Relaxed structures: CaLaPt4Sn2

In CaLaPt4Sn2, one Sn atom in 8 was replaced by Cd or Sb. All runs used one cell of 32 atoms, in which the atoms and the lattice relaxed.

CaLaPt4Sn2 (P-6m2), relaxed in r2SCAN+D3(BJ)-ATM:
{"group": "P-6m2", "cell": {"a": 4.561, "c": 9.323}, "sites": [["Ca", "1a", 0, 0, 0], ["La", "1f", "2/3", "1/3", 0.5], ["Pt", "2g", 0, 0, 0.3265], ["Pt", "2i", "2/3", "1/3", 0.1634], ["Sn", "2h", "1/3", "2/3", 0.2364]]}

Cd substituting for Sn in CaLaPt4Sn2 (P-6m2), 1 in 8, relaxed in r2SCAN:
{"group": "P3m1", "cell": {"a": 9.157, "c": 9.365}, "sites": [["Ca", "1c", "2/3", "1/3", 0.0011], ["Ca", "3d", 0.1638, 0.3276, 0.001], ["Cd", "1a", 0, 0, 0.2381], ["La", "1b", "1/3", "2/3", 0.4988], ["La", "3d", 0.3322, 0.1661, 0.4987], ["Pt", "1b", "1/3", "2/3", 0.1546], ["Pt", "1b", "1/3", "2/3", 0.8363], ["Pt", "1c", "2/3", "1/3", 0.3325], ["Pt", "1c", "2/3", "1/3", 0.6743], ["Pt", "3d", 0.1671, 0.3341, 0.6765], ["Pt", "3d", 0.1692, 0.3385, 0.3249], ["Pt", "3d", 0.334, 0.167, 0.8331], ["Pt", "3d", 0.3397, 0.1699, 0.1675], ["Sn", "1a", 0, 0, 0.76], ["Sn", "3d", 0.0004, 0.5002, 0.7636], ["Sn", "3d", 0.0014, 0.5007, 0.236]]}

Cd substituting for Sn in CaLaPt4Sn2 (P-6m2), 1 in 8, relaxed in PBEsol:
{"group": "P3m1", "cell": {"a": 9.123, "c": 9.158}, "sites": [["Ca", "1c", "2/3", "1/3", 0.0008], ["Ca", "3d", 0.1643, 0.3286, 0.0012], ["Cd", "1a", 0, 0, 0.238], ["La", "1b", "1/3", "2/3", 0.4988], ["La", "3d", 0.3317, 0.1659, 0.4987], ["Pt", "1b", "1/3", "2/3", 0.1556], ["Pt", "1b", "1/3", "2/3", 0.8377], ["Pt", "1c", "2/3", "1/3", 0.3351], ["Pt", "1c", "2/3", "1/3", 0.6697], ["Pt", "3d", 0.1669, 0.3338, 0.671], ["Pt", "3d", 0.1686, 0.3373, 0.3301], ["Pt", "3d", 0.3338, 0.1669, 0.8364], ["Pt", "3d", 0.3391, 0.1695, 0.1644], ["Sn", "1a", 0, 0, 0.7599], ["Sn", "3d", 0.0002, 0.5001, 0.7631], ["Sn", "3d", 0.001, 0.5005, 0.2367]]}

Cd substituting for Sn in CaLaPt4Sn2 (P-6m2), 1 in 8, relaxed in r2SCAN+D3(BJ)-ATM:
{"group": "P3m1", "cell": {"a": 9.133, "c": 9.291}, "sites": [["Ca", "1c", "2/3", "1/3", 0.0009], ["Ca", "3d", 0.1642, 0.3284, 0.0011], ["Cd", "1a", 0, 0, 0.2371], ["La", "1b", "1/3", "2/3", 0.4988], ["La", "3d", 0.3317, 0.1658, 0.4987], ["Pt", "1b", "1/3", "2/3", 0.1542], ["Pt", "1b", "1/3", "2/3", 0.8372], ["Pt", "1c", "2/3", "1/3", 0.3335], ["Pt", "1c", "2/3", "1/3", 0.6726], ["Pt", "3d", 0.167, 0.3339, 0.6752], ["Pt", "3d", 0.169, 0.3381, 0.3262], ["Pt", "3d", 0.334, 0.167, 0.8357], ["Pt", "3d", 0.3397, 0.1699, 0.1648], ["Sn", "1a", 0, 0, 0.7609], ["Sn", "3d", 0.0001, 0.5, 0.7642], ["Sn", "3d", 0.0011, 0.5005, 0.2356]]}

Sb substituting for Sn in CaLaPt4Sn2 (P-6m2), 1 in 8, relaxed in r2SCAN:
{"group": "P3m1", "cell": {"a": 9.146, "c": 9.402}, "sites": [["Ca", "1c", "2/3", "1/3", 0.9995], ["Ca", "3d", 0.1662, 0.3325, 0.0005], ["La", "1b", "1/3", "2/3", 0.5], ["La", "3d", 0.332, 0.166, 0.4996], ["Pt", "1b", "1/3", "2/3", 0.1654], ["Pt", "1b", "1/3", "2/3", 0.836], ["Pt", "1c", "2/3", "1/3", 0.3259], ["Pt", "1c", "2/3", "1/3", 0.6727], ["Pt", "3d", 0.1666, 0.3331, 0.6759], ["Pt", "3d", 0.1679, 0.3357, 0.3268], ["Pt", "3d", 0.3334, 0.1667, 0.8325], ["Pt", "3d", 0.3344, 0.1672, 0.1652], ["Sb", "1a", 0, 0, 0.2361], ["Sn", "1a", 0, 0, 0.7645], ["Sn", "3d", 0.0001, 0.5001, 0.7632], ["Sn", "3d", 0.5001, 0.0003, 0.2362]]}

Sb substituting for Sn in CaLaPt4Sn2 (P-6m2), 1 in 8, relaxed in PBEsol:
{"group": "P3m1", "cell": {"a": 9.114, "c": 9.192}, "sites": [["Ca", "1c", "2/3", "1/3", 0.9994], ["Ca", "3d", 0.1668, 0.3335, 0.0005], ["La", "1b", "1/3", "2/3", 0.5004], ["La", "3d", 0.3323, 0.1661, 0.4996], ["Pt", "1b", "1/3", "2/3", 0.1644], ["Pt", "1b", "1/3", "2/3", 0.8375], ["Pt", "1c", "2/3", "1/3", 0.3305], ["Pt", "1c", "2/3", "1/3", 0.6678], ["Pt", "3d", 0.1665, 0.333, 0.6705], ["Pt", "3d", 0.1674, 0.3349, 0.332], ["Pt", "3d", 0.3334, 0.1667, 0.8355], ["Pt", "3d", 0.3336, 0.1668, 0.1623], ["Sb", "1a", 0, 0, 0.2359], ["Sn", "1a", 0, 0, 0.7648], ["Sn", "3d", 0.5001, 0.0001, 0.7626], ["Sn", "3d", 0.5002, 0.0005, 0.2367]]}

Sb substituting for Sn in CaLaPt4Sn2 (P-6m2), 1 in 8, relaxed in r2SCAN+D3(BJ)-ATM:
{"group": "P3m1", "cell": {"a": 9.122, "c": 9.32}, "sites": [["Ca", "1c", "2/3", "1/3", 0.9994], ["Ca", "3d", 0.1666, 0.3331, 0.0005], ["La", "1b", "1/3", "2/3", 0.5001], ["La", "3d", 0.332, 0.166, 0.4996], ["Pt", "1b", "1/3", "2/3", 0.164], ["Pt", "1b", "1/3", "2/3", 0.8377], ["Pt", "1c", "2/3", "1/3", 0.3277], ["Pt", "1c", "2/3", "1/3", 0.6709], ["Pt", "3d", 0.1665, 0.333, 0.6743], ["Pt", "3d", 0.1677, 0.3354, 0.3283], ["Pt", "3d", 0.3334, 0.1667, 0.8353], ["Pt", "3d", 0.3342, 0.1671, 0.1624], ["Sb", "1a", 0, 0, 0.2352], ["Sn", "1a", 0, 0, 0.7654], ["Sn", "3d", 0.5, 0.0001, 0.7635], ["Sn", "3d", 0.5003, 0.0005, 0.2358]]}
